Relaxed structures: YZn

In YZn, every Zn atom was replaced by Au or Hg. Each began in the structure of YZn, and the atoms and the lattice relaxed within its symmetry.

YZn (Pm-3m), relaxed in LAK (VASP):
{"group": "Pm-3m", "cell": {"a": 3.627}, "sites": [["Y", "1a", 0, 0, 0], ["Zn", "1b", 0.5, 0.5, 0.5]]}

YAu (Pm-3m), relaxed in LAK (VASP):
{"group": "Pm-3m", "cell": {"a": 3.639}, "sites": [["Au", "1b", 0.5, 0.5, 0.5], ["Y", "1a", 0, 0, 0]]}

YHg (Pm-3m), relaxed in LAK (VASP):
{"group": "Pm-3m", "cell": {"a": 3.771}, "sites": [["Hg", "1b", 0.5, 0.5, 0.5], ["Y", "1a", 0, 0, 0]]}

YHg (Pm-3m), held on the lattice of YZn, relaxed in PBEsol (Quantum ESPRESSO):
{"group": "Pm-3m", "cell": {"a": 3.518}, "sites": [["Hg", "1b", 0.5, 0.5, 0.5], ["Y", "1a", 0, 0, 0]]}

YHg (Pm-3m), held on the lattice of YZn, relaxed in LAK (VASP):
{"group": "Pm-3m", "cell": {"a": 3.627}, "sites": [["Hg", "1b", 0.5, 0.5, 0.5], ["Y", "1a", 0, 0, 0]]}
